Relaxed structures: Si6C5Ge

One point defect at a time was put into Si6C5Ge: Si vacancy (3-fold site); Si vacancy (4-fold site); Si-on-Ge antisite. The perfect cell has 48 atoms. Its lattice was held, and the atoms relaxed.

Si6C5Ge (C222), relaxed in r2SCAN+D3(BJ):
{"group": "C222", "cell": {"a": 4.547, "b": 13.55, "c": 4.546}, "sites": [["C", "2b", 0, 0.5, 0], ["C", "4g", 0, 0.1746, 0], ["C", "4h", 0, 0.3288, 0.5], ["Ge", "2d", 0, 0, 0.5], ["Si", "4k", 0.25, 0.25, 0.2615], ["Si", "8l", 0.2235, 0.4059, 0.7781]]}

Si6C5Ge (C222), relaxed in HSE06:
{"group": "C222", "cell": {"a": 4.563, "b": 13.575, "c": 4.55}, "sites": [["C", "2b", 0, 0.5, 0], ["C", "4g", 0, 0.1748, 0], ["C", "4h", 0, 0.3288, 0.5], ["Ge", "2d", 0, 0, 0.5], ["Si", "4k", 0.25, 0.25, 0.2618], ["Si", "8l", 0.2232, 0.4057, 0.7785]]}

A neutral Si-on-Ge antisite in Si6C5Ge (C222), 48-atom cell, relaxed in r2SCAN:
48
Lattice="-2.2814 -6.7995 -4.5613 -2.2814 6.7995 -4.5613 9.1258 0 0" pbc="T T T"
Si -3.304 -1.28 -8.108
Si 1.263 -1.279 -8.112
Si -1.262 1.279 -8.111
Si 3.303 1.281 -8.108
C -2.281 -2.33 -6.842
C 2.281 -2.331 -6.842
Ge 0.001 0 -6.845
Ge 4.562 0 -6.839
C -2.281 2.328 -6.842
C 2.281 2.333 -6.842
Si 1.139 -3.399 -5.752
Si 5.703 -3.399 -5.752
Si -1.14 3.397 -5.751
Si 3.424 3.401 -5.753
Si -1.259 -1.28 -5.576
Si 3.299 -1.279 -5.572
Si 1.26 1.281 -5.576
Si 5.825 1.279 -5.572
C 2.28 -4.424 -4.562
C 6.842 -4.428 -4.564
C -0.003 -2.374 -4.559
C 4.561 -2.373 -4.561
C -2.278 -0.003 -4.56
C 2.278 0.003 -4.559
C 0.002 2.372 -4.559
C 4.565 2.376 -4.561
C -2.279 4.426 -4.563
C 2.283 4.426 -4.562
Si 1.25 -1.272 -3.539
Si 5.823 -1.28 -3.548
Si -1.25 1.271 -3.539
Si 3.304 1.281 -3.548
Si -1.141 -3.403 -3.371
Si 3.42 -3.398 -3.37
Si 1.142 3.4 -3.37
Si 5.706 3.4 -3.371
C 2.279 -2.329 -2.278
C 6.847 -2.329 -2.283
Si 0 -0.001 -2.281
Ge 4.563 0 -2.281
C 2.279 2.329 -2.281
C 6.847 2.329 -2.28
Si 3.303 -1.28 -1.013
Si 7.876 -1.272 -1.022
Si 1.25 1.271 -1.023
Si 5.822 1.281 -1.014
C 2.278 -0.003 -0.002
C 6.848 0.003 -0.003

A neutral Si-on-Ge antisite in Si6C5Ge (C222), 48-atom cell, relaxed in r2SCAN+D3(BJ):
48
Lattice="-2.2736 -6.7749 -4.5458 -2.2736 6.7749 -4.5458 9.0942 0 0" pbc="T T T"
Si -3.29 -1.276 -8.083
Si 1.26 -1.275 -8.086
Si -1.261 1.274 -8.085
Si 3.29 1.277 -8.083
C -2.274 -2.321 -6.819
C 2.274 -2.322 -6.819
Ge 0.001 0 -6.821
Ge 4.546 0 -6.816
C -2.274 2.32 -6.819
C 2.274 2.322 -6.819
Si 1.135 -3.387 -5.733
Si 5.683 -3.387 -5.734
Si -1.137 3.386 -5.732
Si 3.413 3.388 -5.736
Si -1.257 -1.276 -5.555
Si 3.287 -1.275 -5.552
Si 1.257 1.277 -5.554
Si 5.808 1.274 -5.552
C -2.276 -4.411 -4.548
C 2.271 -4.408 -4.546
C -0.002 -2.364 -4.544
C 4.545 -2.367 -4.545
C -2.27 -0.002 -4.542
C 2.27 0.002 -4.544
C 0.002 2.364 -4.543
C 4.549 2.366 -4.546
C -2.272 4.411 -4.548
C 2.276 4.408 -4.547
Si 1.246 -1.266 -3.527
Si 5.805 -1.277 -3.537
Si -1.246 1.267 -3.527
Si 3.289 1.277 -3.538
Si -1.137 -3.389 -3.36
Si 3.408 -3.387 -3.356
Si 1.138 3.388 -3.357
Si 5.686 3.388 -3.358
C 2.27 -2.319 -2.271
C 6.824 -2.319 -2.275
Si 0 0 -2.273
Ge 4.547 0 -2.273
C 2.272 2.319 -2.274
C 6.822 2.319 -2.272
Si 3.289 -1.277 -1.008
Si 7.848 -1.266 -1.019
Si 1.246 1.267 -1.019
Si 5.805 1.277 -1.008
C 2.27 -0.002 -0.004
C 6.824 0.002 -0.002
